Relaxed structures: V5S8

In V5S8, one V atom in 10 (site 3 of 3) was replaced by Cr or Nb. All runs used one cell of 26 atoms, in which the atoms and the lattice relaxed.

V5S8 (C2/m), spin-polarized, relaxed in PBEsol:
{"group": "C2/m", "cell": {"a": 11.112, "b": 6.515, "c": 7.739, "beta": 134.02}, "sites": [["S", "4i", 0.0172, 0, 0.7108], ["S", "4i", 0.0609, 0.5, 0.7895], ["S", "8j", 0.2095, 0.2511, 0.2438], ["V", "2a", 0, 0, 0], ["V", "4h", 0, 0.2949, 0.5], ["V", "4i", 0.2233, 0.5, 0.4894]]}

Cr substituting for V (site 3 of 3) in V5S8 (C2/m), 1 in 10, spin-polarized, relaxed in PBEsol:
26
Lattice="0 6.5187 0 -5.3874 0 5.5577 5.7023 0 5.5736" pbc="T T T"
S -1.542 0 1.799
S -1.108 3.259 1.844
S 1.277 0 3.728
S 1.698 3.259 3.768
S -1.241 1.614 4.59
S 4.324 1.641 4.598
S -1.241 4.905 4.59
S 4.324 4.878 4.598
V 2.861 0 5.347
V -2.69 3.259 5.325
V -5.375 0 5.558
V 0.141 3.259 5.574
Cr -2.532 0 5.788
V 2.992 3.259 5.8
S -4.002 1.622 6.533
S 1.528 1.619 6.54
S -4.002 4.897 6.533
S 1.528 4.9 6.54
S -0.96 0 7.411
S -1.395 3.259 7.371
V -2.53 1.339 8.345
V 3.011 1.922 8.34
V 3.011 4.597 8.34
V -2.53 5.179 8.345
S 1.429 3.259 9.272
S 1.889 0 9.354

Nb substituting for V (site 3 of 3) in V5S8 (C2/m), 1 in 10, spin-polarized, relaxed in PBEsol:
26
Lattice="0 6.538 0 -5.439 0 5.557 5.7759 0 5.5916" pbc="T T T"
V -0.036 0 0.039
S -1.613 0 1.802
S -1.166 3.269 1.857
V 2.906 1.344 2.835
V -2.738 1.915 2.829
V -2.738 4.623 2.829
V 2.906 5.194 2.835
S 1.31 0 3.714
S 1.764 3.269 3.794
S -1.151 1.688 4.529
S -1.151 4.85 4.529
S 4.382 1.646 4.627
S 4.382 4.892 4.627
V 2.912 0 5.326
V -2.696 3.269 5.322
V 0.192 3.269 5.59
Nb -2.562 0 5.653
V 3.043 3.269 5.837
S 1.586 1.629 6.55
S 1.586 4.909 6.55
S -4.056 1.677 6.566
S -4.056 4.861 6.566
S -1.405 3.269 7.366
S -0.944 0 7.454
S 1.764 0 9.259
S 1.455 3.269 9.325
